Crystal record: Be2CdHgSe4 (I-42m)

Be2CdHgSe4 was built from Mg2CdHgSe4 (I-42m) by replacing Mg by Be.

How was it computed?
We optimised the atoms and lattice with plane-wave PBEsol in GPAW, keeping the symmetry. We then ran mTASK (VASP) on the result. For comparison we relaxed it with the hybrid HSE06 (VASP) and the machine-learned potential PET-OMAD-S.

Computing times, on virtual CPUs of a shared Intel Xeon server
Method | k-points | One run
PBEsol (GPAW) | 6×6×6 | 2.5 min on 2 CPUs
mTASK (VASP) | 6×6×6 | not given
HSEsol (VASP) | 3×3×3 | not given
HSE06 (VASP) | 3×3×3 | not given
PET-OMAD-S | n/a | under 1 s on 1 CPU
One run is the wall time to compute the 8-atom cell from scratch, at fixed geometry with those k-points, plus any analysis of its bands, orbitals and charges, which differs between methods. Semilocal runs correct the energies, forces and stresses of HSEsol (VASP) and HSE06 (VASP) for a coarse k-mesh, and a single run's time leaves them out.

Spin-orbit coupling is left out of the properties listed below, though the crystal holds Hg. mTASK is a more strongly nonlocal form of the meta-GGA TASK, made for the gaps of low-dimensional materials. The HSE06 k-mesh is coarse, which can put its gap about 0.05 eV off.

What does the calculation predict?
Property | PBEsol | HSE06 | PET-OMAD-S | mTASK
Band gap (eV) | 1.03 | 1.99 | n/a | 2.43
Formation energy (eV/atom) | −0.534 | −0.655 | −0.535 | n/a
Volume per atom (Å³) | 22.16 | 22.50 | 22.04 | n/a
Bulk modulus (GPa) | 64 | n/a | 62 | n/a
Harmonic-mean electron mass (m_e) | 0.116 | 0.155 | n/a | 0.213
Harmonic-mean hole mass (m_e) | 0.23 | 0.30 | n/a | 0.35
Shear modulus (GPa) | 27 | n/a | 26 | n/a
Debye temperature from elasticity (K) | 248 | n/a | 247 | n/a
Highest TO phonon at Γ (cm⁻¹) | 489 | n/a | 486 | n/a

In PBEsol the gap is direct; the valence edge is mainly Se p.

What is known of its stability?
At 0 K, PBEsol finds no imaginary vibration at the zone centre.

Where are the atoms?
{"space_group": "I-42m (No. 121)", "abc_angstrom": [5.507, 5.507, 11.691], "angles": [90, 90, 90], "sites": [["Be", "4d", 0, 0.5, 0.25], ["Se", "8i", 0.2525, 0.2525, 0.1497], ["Cd", "2b", 0, 0, 0.5], ["Hg", "2a", 0, 0, 0]]}

Be has 4 Se at 2.27 Å; Cd has 4 Se at 2.60 Å; Hg has 4 Se at 2.63 Å.